Relaxed structures: MnFePtNi5

The Mn and Fe atoms of MnFePtNi5 were arranged in different patterns on the sites that they share. All patterns used one cell of 16 atoms with 4 of these sites, and the atoms and the lattice relaxed.

MnFePtNi5 (Imma), spin-polarized, relaxed in PBEsol (VASP):
{"group": "Imma", "cell": {"a": 7.115, "b": 7.162, "c": 7.165}, "sites": [["Fe", "4e", 0, 0.25, 0.011], ["Mn", "4e", 0, 0.25, 0.4905], ["Ni", "4c", 0.25, 0.25, 0.25], ["Ni", "8f", 0.247, 0, 0], ["Ni", "8h", 0, 0.0066, 0.2473], ["Pt", "4d", 0.25, 0.25, 0.75]]}

MnFePtNi5 (Immm), spin-polarized, relaxed in PBEsol (VASP):
{"group": "Immm", "cell": {"a": 7.116, "b": 7.163, "c": 7.164}, "sites": [["Fe", "4j", 0, 0.5, 0.2606], ["Mn", "4i", 0, 0, 0.2401], ["Ni", "4e", 0.247, 0.5, 0.5], ["Ni", "4g", 0, 0.2451, 0], ["Ni", "4h", 0, 0.2583, 0.5], ["Ni", "8k", 0.25, 0.25, 0.25], ["Pt", "4f", 0.2481, 0.5, 0]]}
